Computed properties of SrAuO2 (Cmmm)

This crystal was derived from SrAgO2 (Cmmm) by replacing Ag by Au.

Method
We optimised the atoms and lattice with plane-wave r2SCAN in VASP, keeping the symmetry. For comparison we relaxed it with PBEsol (VASP) and the machine-learned potential MACE-MPA-0.

Computing times, on virtual CPUs of a shared AMD EPYC server
Method | k-points | One run
r2SCAN (VASP) | 6×6×11 | not given
r2SCAN (GPAW) | 6×6×11 | 3.8 min on 8 CPUs
PBEsol (VASP) | 6×6×11 | not given
HLE17 (VASP) | 6×6×11 | not given
revTPSS (VASP) | 6×6×11 | not given
HSE06 (VASP) | 6×6×10 | not given
MACE-MPA-0 | n/a | under 1 s on 1 CPU
One run is the wall time to compute the 8-atom cell from scratch, at fixed geometry with those k-points, plus any analysis of its bands, orbitals and charges, which differs between methods. HSE06 (VASP) takes its exact exchange from every second k-point along each axis.

The density of states is a broadened average over interpolated bands, and can be 20% or more from the value at the Fermi level itself.

Structure
The crystal is orthorhombic (Cmmm). Its primitive cell in POSCAR format:
SrAuO2
1.0
3.7303 -4.9797 0
3.7303 4.9797 0
0 0 3.3618
O Sr Au
4 2 2
Direct
0.1657 0.1657 0.5
0.8343 0.8343 0.5
0.706 0.294 0
0.294 0.706 0
0 0.5 0.5
0.5 0 0.5
0 0 0
0.5 0.5 0

Properties
Property | r2SCAN | PBEsol | MACE-MPA-0
Formation energy (eV/atom) | −1.637 | −1.530 | −1.576
Volume per atom (Å³) | 15.61 | 15.29 | 16.10
Bulk modulus (GPa) | n/a | n/a | 86
Density of states at E_F (states/eV per atom) | 0.06 | 0.08 | n/a

It has no band gap in r2SCAN, and the states at the Fermi level are mainly Au d and O p.

Stability
At 0 K, MACE-MPA-0 finds no imaginary vibration in a supercell of 16 atoms.